Relaxed structures: PtCo3Ga4

In PtCo3Ga4, the spins of the Co atoms were started parallel, alternating in sign from one plane of Co to the next, or absent. Indices refer to the conventional cell of the ordered crystal (R3). On the cubic axes of the simpler crystal in which Co and Pt aren't told apart, (0001) is of the type {111}. The atoms, the lattice and the sizes of the moments relaxed in each state.

PtCo3Ga4 (R3), spins ferromagnetic, relaxed in r2SCAN (VASP):
{"group": "R3", "cell": {"a": 6.66, "c": 8.152}, "sites": [["Co", "9b", 0.0214, 0.7561, 0.9989], ["Ga", "3a", 0, 0, 0.2099], ["Ga", "9b", 0.102, 0.4055, 0.4409], ["Pt", "3a", 0, 0, 0.5166]]}

PtCo3Ga4 (R3), spins ferromagnetic, relaxed in PBEsol (VASP):
{"group": "R3", "cell": {"a": 6.594, "c": 8.102}, "sites": [["Co", "9b", 0.024, 0.7562, 0.9987], ["Ga", "3a", 0, 0, 0.2085], ["Ga", "9b", 0.1028, 0.4058, 0.4413], ["Pt", "3a", 0, 0, 0.5175]]}

PtCo3Ga4 (R3), spins alternating (0001) planes, relaxed in r2SCAN (VASP):
{"group": "R3", "cell": {"a": 6.728, "c": 8.075}, "sites": [["Co", "9b", 0.0822, 0.6878, 0.6672], ["Ga", "3a", 0, 0, 0.7944], ["Ga", "9b", 0.0297, 0.2631, 0.2248], ["Pt", "3a", 0, 0, 0.4838]]}

PtCo3Ga4 (R3), spins alternating (0001) planes, relaxed in PBEsol (VASP):
{"group": "R3", "cell": {"a": 6.61, "c": 8.052}, "sites": [["Co", "9b", 0.0856, 0.6905, 0.6682], ["Ga", "3a", 0, 0, 0.7937], ["Ga", "9b", 0.0294, 0.2611, 0.2245], ["Pt", "3a", 0, 0, 0.4826]]}

PtCo3Ga4 (R3), no spin, relaxed in r2SCAN (VASP):
{"group": "R3", "cell": {"a": 6.619, "c": 8.102}, "sites": [["Co", "9b", 0.023, 0.7552, 0.9987], ["Ga", "3a", 0, 0, 0.2074], ["Ga", "9b", 0.103, 0.406, 0.4418], ["Pt", "3a", 0, 0, 0.5169]]}

PtCo3Ga4 (R3), no spin, relaxed in PBEsol (VASP):
{"group": "R3", "cell": {"a": 6.613, "c": 8.045}, "sites": [["Co", "9b", 0.0239, 0.7517, 0.9985], ["Ga", "3a", 0, 0, 0.2059], ["Ga", "9b", 0.1015, 0.4055, 0.4423], ["Pt", "3a", 0, 0, 0.5174]]}
